Relaxed structures: NiCuAl2

Films of NiCuAl2 with (110) faces were cut to different thicknesses. Each has the bulk's composition, and bare surfaces. The in-plane lattice was held at the bulk's, and all atoms relaxed.

The (110) surface of NiCuAl2 (P4/mmm), 4.1 Å film, relaxed in PBE (GPAW):
8
Lattice="5.9504 0 0 0 4.1351 0 0 0 15.0659" pbc="T T F"
Cu 0 0 6.438
Al 1.549 2.068 6.468
Al 4.401 2.068 6.468
Ni 2.975 0 6.597
Ni 2.975 2.068 8.469
Al 1.549 0 8.598
Al 4.401 0 8.598
Cu 0 2.068 8.628

The (110) surface of NiCuAl2 (P4/mmm), 4.1 Å film, relaxed in LDA (CP2K):
8
Lattice="5.7992 0 0 0 4.0369 0 0 0 15.0659" pbc="T T F"
Cu 0 0 6.52
Al 1.506 2.018 6.465
Al 4.293 2.018 6.465
Ni 2.9 0 6.652
Ni 2.9 2.018 8.414
Cu 0 2.018 8.546
Al 1.506 0 8.601
Al 4.293 0 8.601

The (110) surface of NiCuAl2 (P4/mmm), 6.2 Å film, relaxed in PBE (GPAW):
12
Lattice="5.9504 0 0 0 4.1351 0 0 0 17.1318" pbc="T T F"
Al 1.573 2.068 6.43
Al 4.377 2.068 6.43
Cu 0 0 6.468
Ni 2.975 0 6.627
Al 1.535 0 8.566
Al 4.415 0 8.566
Cu 0 2.068 8.566
Ni 2.975 2.068 8.566
Ni 2.975 0 10.505
Cu 0 0 10.663
Al 1.573 2.068 10.702
Al 4.377 2.068 10.702

The (110) surface of NiCuAl2 (P4/mmm), 6.2 Å film, relaxed in LDA (CP2K):
12
Lattice="5.7992 0 0 0 4.0369 0 0 0 17.1318" pbc="T T F"
Cu 0 0 6.548
Al 1.524 2.018 6.466
Al 4.275 2.018 6.466
Ni 2.9 0 6.693
Al 1.494 0 8.566
Al 4.305 0 8.566
Cu 0 2.018 8.566
Ni 2.9 2.018 8.566
Ni 2.9 0 10.438
Cu 0 0 10.584
Al 1.524 2.018 10.665
Al 4.275 2.018 10.665

The (110) surface of NiCuAl2 (P4/mmm), 8.3 Å film, relaxed in PBE (GPAW):
16
Lattice="5.9504 0 0 0 4.1351 0 0 0 19.1977" pbc="T T F"
Al 1.559 2.068 6.411
Al 4.391 2.068 6.411
Cu 0 0 6.46
Ni 2.975 0 6.597
Al 1.549 0 8.543
Al 4.401 0 8.543
Cu 0 2.068 8.577
Ni 2.975 2.068 8.586
Cu 0 0 10.62
Ni 2.975 0 10.612
Al 1.549 2.068 10.655
Al 4.401 2.068 10.655
Ni 2.975 2.068 12.6
Cu 0 2.068 12.738
Al 1.559 0 12.787
Al 4.391 0 12.787

The (110) surface of NiCuAl2 (P4/mmm), 8.3 Å film, relaxed in LDA (CP2K):
16
Lattice="5.7992 0 0 0 4.0369 0 0 0 19.1977" pbc="T T F"
Al 1.514 2.018 6.471
Al 4.285 2.018 6.471
Cu 0 0 6.583
Ni 2.9 0 6.702
Al 1.505 0 8.583
Al 4.294 0 8.583
Cu 0 2.018 8.578
Ni 2.9 2.018 8.602
Cu 0 0 10.62
Ni 2.9 0 10.596
Al 1.505 2.018 10.615
Al 4.294 2.018 10.615
Ni 2.9 2.018 12.496
Cu 0 2.018 12.615
Al 1.514 0 12.727
Al 4.285 0 12.727
